Relaxed structures: Ta2W2Se5Te3

In Ta2W2Se5Te3, one Se atom in 15 (site 2 of 5) was replaced by P or As. All runs used one cell of 36 atoms, in which the atoms and the lattice relaxed.

P substituting for Se (site 2 of 5) in Ta2W2Se5Te3 (P3m1), 1 in 15, relaxed in PBE+D3(BJ) (VASP):
{"group": "P31m", "cell": {"a": 5.896, "c": 26.221}, "sites": [["P", "1a", 0, 0, 0.0678], ["Se", "1a", 0, 0, 0.1924], ["Se", "2b", "1/3", "2/3", 0.0619], ["Se", "2b", "1/3", "2/3", 0.1905], ["Se", "3c", 0, 0.6663, 0.8156], ["Se", "3c", 0, 0.6666, 0.3054], ["Se", "3c", 0, 0.6667, 0.4307], ["Ta", "3c", 0, 0.6667, 0.6244], ["Ta", "3c", 0, 0.6714, 0.1256], ["Te", "1a", 0, 0, 0.5494], ["Te", "1a", 0, 0, 0.6991], ["Te", "2b", "1/3", "2/3", 0.5494], ["Te", "2b", "1/3", "2/3", 0.6991], ["Te", "3c", 0, 0.668, 0.9493], ["W", "1a", 0, 0, 0.3681], ["W", "1a", 0, 0, 0.8771], ["W", "2b", "1/3", "2/3", 0.3681], ["W", "2b", "1/3", "2/3", 0.8774]]}

As substituting for Se (site 2 of 5) in Ta2W2Se5Te3 (P3m1), 1 in 15, relaxed in PBE+D3(BJ) (VASP):
{"group": "P31m", "cell": {"a": 5.9, "c": 26.24}, "sites": [["As", "1a", 0, 0, 0.0621], ["Se", "1a", 0, 0, 0.192], ["Se", "2b", "1/3", "2/3", 0.0628], ["Se", "2b", "1/3", "2/3", 0.1916], ["Se", "3c", 0, 0.6666, 0.8153], ["Se", "3c", 0, 0.6667, 0.4309], ["Se", "3c", 0, 0.6667, 0.3058], ["Ta", "3c", 0, 0.6667, 0.6244], ["Ta", "3c", 0, 0.6687, 0.1267], ["Te", "1a", 0, 0, 0.5495], ["Te", "1a", 0, 0, 0.6989], ["Te", "2b", "1/3", "2/3", 0.5495], ["Te", "2b", "1/3", "2/3", 0.6989], ["Te", "3c", 0, 0.6675, 0.9489], ["W", "1a", 0, 0, 0.3684], ["W", "1a", 0, 0, 0.8769], ["W", "2b", "1/3", "2/3", 0.3684], ["W", "2b", "1/3", "2/3", 0.877]]}
